Relaxed structures: BiTaO4

In BiTaO4, one Ta atom in 4 (site 2 of 2) was replaced by Zr or Hf. All runs used one cell of 24 atoms, in which the atoms and the lattice relaxed.

Zr substituting for Ta (site 2 of 2) in BiTaO4 (P-1), 1 in 4, spin-polarized, relaxed in HSE06:
24
Lattice="5.5184 0.0318 -0.0201 -0.4028 7.7243 0.1049 -0.0424 -1.5863 7.604" pbc="T T T"
O 1.674 5.234 0.582
Bi 3.724 6.673 1.013
O 5.212 1.035 1.06
O 2.698 0.58 1.409
Ta 3.834 2.376 1.456
O 4.957 3.894 1.644
O 2.126 3.037 2.205
Ta 1.102 4.7 2.392
O 0.018 6.399 2.501
Bi 1.091 0.683 2.899
O 2.706 5.723 2.997
O 4.317 1.85 3.417
O 0.536 4.359 4.24
O 2.468 0.367 4.84
Bi 3.987 5.469 4.843
O 5.134 -0.273 5.063
Ta 3.995 1.511 5.246
O 3.071 3.203 5.443
O 0.183 2.038 6.035
Zr 1.211 3.761 6.215
O 2.385 5.644 6.299
Bi 1.396 -0.382 6.596
O -0.31 5.125 6.658
O 3.365 1.029 7.212

Zr substituting for Ta (site 2 of 2) in BiTaO4 (P-1), 1 in 4, spin-polarized, relaxed in PBEsol:
24
Lattice="5.497 0.0346 -0.0082 -0.3967 7.6871 0.1414 -0.027 -1.5415 7.5765" pbc="T T T"
O 1.716 5.187 0.611
O 5.212 1.082 1.023
Bi 3.698 6.621 1.01
O 2.682 0.593 1.386
Ta 3.817 2.388 1.465
O 4.899 3.946 1.64
O 2.089 2.993 2.246
Ta 1.094 4.693 2.418
O -0.017 6.366 2.555
Bi 1.082 0.707 2.935
O 2.657 5.729 3.014
O 4.351 1.876 3.404
O 0.546 4.301 4.264
O 2.476 0.393 4.809
Bi 4 5.45 4.83
O 5.142 -0.217 5.065
Ta 3.999 1.517 5.253
O 3.103 3.249 5.41
O 0.209 2.029 6.075
Zr 1.242 3.753 6.219
O 2.426 5.636 6.354
Bi 1.376 -0.372 6.647
O -0.244 5.139 6.698
O 3.329 1.105 7.187

Zr substituting for Ta (site 2 of 2) in BiTaO4 (P-1), 1 in 4, spin-polarized, relaxed in r2SCAN:
24
Lattice="5.5276 0.0317 -0.0159 -0.4034 7.7127 0.1034 -0.0367 -1.5852 7.6093" pbc="T T T"
O 1.691 5.217 0.585
O 5.225 1.05 1.043
Bi 3.727 6.652 0.996
O 2.697 0.578 1.397
Ta 3.841 2.381 1.451
O 4.948 3.913 1.64
O 2.123 3.023 2.213
Ta 1.105 4.697 2.397
O 0.004 6.387 2.521
Bi 1.099 0.689 2.923
O 2.685 5.736 2.997
O 4.333 1.85 3.413
O 0.548 4.321 4.244
O 2.475 0.359 4.835
Bi 4.001 5.446 4.829
O 5.15 -0.265 5.071
Ta 4.006 1.494 5.247
O 3.095 3.208 5.436
O 0.186 2.021 6.056
Zr 1.226 3.742 6.219
O 2.413 5.634 6.326
Bi 1.388 -0.397 6.635
O -0.278 5.129 6.674
O 3.36 1.045 7.212

Hf substituting for Ta (site 2 of 2) in BiTaO4 (P-1), 1 in 4, spin-polarized, relaxed in HSE06:
24
Lattice="5.5189 0.0294 -0.0194 -0.406 7.7248 0.0944 -0.0406 -1.5966 7.5929" pbc="T T T"
O 1.659 5.227 0.564
Bi 3.732 6.672 1
O 5.21 1.023 1.059
O 2.696 0.573 1.408
Ta 3.835 2.367 1.461
O 4.955 3.885 1.642
O 2.125 3.032 2.197
Ta 1.106 4.699 2.367
O 0.013 6.395 2.495
Bi 1.096 0.679 2.904
O 2.706 5.718 2.981
O 4.314 1.844 3.413
O 0.539 4.357 4.229
O 2.472 0.353 4.829
Bi 3.991 5.466 4.821
O 5.137 -0.28 5.058
Ta 3.997 1.508 5.246
O 3.055 3.186 5.438
O 0.184 2.046 6.017
Hf 1.209 3.771 6.182
O 2.375 5.63 6.274
Bi 1.404 -0.385 6.589
O -0.316 5.116 6.641
O 3.371 1.009 7.2

Hf substituting for Ta (site 2 of 2) in BiTaO4 (P-1), 1 in 4, spin-polarized, relaxed in PBEsol:
24
Lattice="5.4973 0.0303 -0.0071 -0.4027 7.6844 0.1289 -0.0241 -1.5531 7.5667" pbc="T T T"
O 1.701 5.177 0.588
O 5.212 1.067 1.024
Bi 3.697 6.61 0.998
O 2.68 0.582 1.386
Ta 3.818 2.374 1.471
O 4.894 3.935 1.636
O 2.086 2.984 2.236
Ta 1.095 4.687 2.394
O -0.025 6.357 2.547
Bi 1.085 0.701 2.94
O 2.654 5.723 2.992
O 4.349 1.868 3.402
O 0.556 4.295 4.251
O 2.479 0.379 4.8
Bi 4.001 5.44 4.807
O 5.144 -0.227 5.064
Ta 4.001 1.51 5.256
O 3.084 3.229 5.407
O 0.212 2.04 6.055
Hf 1.238 3.762 6.189
O 2.412 5.618 6.326
Bi 1.381 -0.378 6.639
O -0.248 5.126 6.676
O 3.339 1.08 7.178

Hf substituting for Ta (site 2 of 2) in BiTaO4 (P-1), 1 in 4, spin-polarized, relaxed in r2SCAN:
24
Lattice="5.5276 0.0273 -0.015 -0.4095 7.7092 0.0887 -0.034 -1.5987 7.5948" pbc="T T T"
O 1.671 5.206 0.558
O 5.223 1.032 1.042
Bi 3.731 6.642 0.98
O 2.695 0.566 1.395
Ta 3.843 2.365 1.456
O 4.944 3.901 1.636
O 2.119 3.015 2.199
Ta 1.107 4.692 2.368
O -0.003 6.378 2.512
Bi 1.104 0.683 2.929
O 2.685 5.728 2.972
O 4.328 1.842 3.408
O 0.558 4.314 4.229
O 2.479 0.339 4.822
Bi 4.004 5.435 4.801
O 5.152 -0.275 5.066
Ta 4.006 1.487 5.249
O 3.071 3.185 5.43
O 0.187 2.035 6.03
Hf 1.222 3.75 6.181
O 2.4 5.611 6.292
Bi 1.395 -0.406 6.625
O -0.281 5.113 6.647
O 3.37 1.017 7.197
